Relaxed structures: In3AlO6

In In3AlO6, every In atom was replaced by Sc, Ga or La. Each began in the structure of In3AlO6, and the atoms and the lattice relaxed within its symmetry.

In3AlO6 (R32), relaxed in PBEsol (VASP):
{"group": "R32", "cell": {"a": 5.337, "c": 28.312}, "sites": [["Al", "6c", 0, 0, 0.4509], ["In", "6c", 0, 0, 0.0567], ["In", "6c", 0, 0, 0.195], ["In", "6c", 0, 0, 0.3023], ["O", "9d", 0, 0.2924, 0], ["O", "9e", 0, 0.2711, 0.5], ["O", "18f", 0.0001, 0.6311, 0.9134]]}

Ga3AlO6 (R32), relaxed in PBEsol (VASP):
{"group": "R32", "cell": {"a": 4.948, "c": 26.707}, "sites": [["Al", "6c", 0, 0, 0.4492], ["Ga", "6c", 0, 0, 0.0537], ["Ga", "6c", 0, 0, 0.1973], ["Ga", "6c", 0, 0, 0.3025], ["O", "9d", 0, 0.3021, 0], ["O", "9e", 0, 0.2938, 0.5], ["O", "18f", 0.0115, 0.6962, 0.249]]}

Ga3AlO6 (R32), held on the lattice of In3AlO6, relaxed in PBEsol (VASP):
{"group": "R32", "cell": {"a": 5.337, "c": 28.312}, "sites": [["Al", "6c", 0, 0, 0.4499], ["Ga", "6c", 0, 0, 0.0543], ["Ga", "6c", 0, 0, 0.1982], ["Ga", "6c", 0, 0, 0.3034], ["O", "9d", 0, 0.3022, 0], ["O", "9e", 0, 0.2896, 0.5], ["O", "18f", 0.0095, 0.6969, 0.2486]]}
